Relaxed structures: SrRuO3

In SrRuO3, a fraction x of the Sr atoms was replaced by Ba. Every composition used one cell of 10 atoms with 2 of these sites, and the atoms and the lattice relaxed.

SrRuO3 (Imma), spin-polarized, relaxed in OFR2 (VASP):
{"group": "Imma", "cell": {"a": 5.507, "b": 7.796, "c": 5.615}, "sites": [["O", "4e", 0, 0.25, 0.9345], ["O", "8g", 0.25, 0.0359, 0.25], ["Ru", "4a", 0, 0, 0], ["Sr", "4e", 0, 0.25, 0.496]]}

SrRuO3 (Imma), spin-polarized, relaxed in SCAN (VASP) (doubtful):
{"group": "Imma", "cell": {"a": 5.506, "b": 7.811, "c": 5.582}, "sites": [["O", "4e", 0, 0.25, 0.9371], ["O", "8g", 0.25, 0.0325, 0.25], ["Ru", "4a", 0, 0, 0], ["Sr", "4e", 0, 0.25, 0.4959]]}

BaSrRu2O6 (Imm2), spin-polarized, relaxed in r2SCAN (VASP):
{"group": "Imm2", "cell": {"a": 5.619, "b": 7.933, "c": 5.656}, "sites": [["Ba", "2a", 0, 0, 0.5005], ["O", "2a", 0, 0, 0.9681], ["O", "2b", 0, 0.5, 0.0513], ["O", "8e", 0.2437, 0.2723, 0.7436], ["Ru", "4d", 0, 0.2502, 0.0008], ["Sr", "2b", 0, 0.5, 0.5038]]}

BaSrRu2O6 (Imm2), spin-polarized, relaxed in OFR2 (VASP):
{"group": "Imm2", "cell": {"a": 5.587, "b": 7.895, "c": 5.635}, "sites": [["Ba", "2a", 0, 0, 0.5004], ["O", "2a", 0, 0, 0.9638], ["O", "2b", 0, 0.5, 0.0569], ["O", "8e", 0.243, 0.2752, 0.7431], ["Ru", "4d", 0, 0.2502, 0.0009], ["Sr", "2b", 0, 0.5, 0.5047]]}

BaSrRu2O6 (Imm2), spin-polarized, relaxed in SCAN (VASP) (doubtful):
{"group": "Imm2", "cell": {"a": 5.583, "b": 7.934, "c": 5.602}, "sites": [["Ba", "2b", 0, 0.5, 0.5001], ["O", "2a", 0, 0, 0.0429], ["O", "2b", 0, 0.5, 0.976], ["O", "8e", 0.2451, 0.2334, 0.7448], ["Ru", "4d", 0, 0.2502, 0.9998], ["Sr", "2a", 0, 0, 0.5021]]}

BaRuO3 (Pm-3m), spin-polarized, relaxed in r2SCAN (VASP):
{"group": "Pm-3m", "cell": {"a": 4.025}, "sites": [["Ba", "1b", 0.5, 0.5, 0.5], ["O", "3d", 0, 0, 0.5], ["Ru", "1a", 0, 0, 0]]}
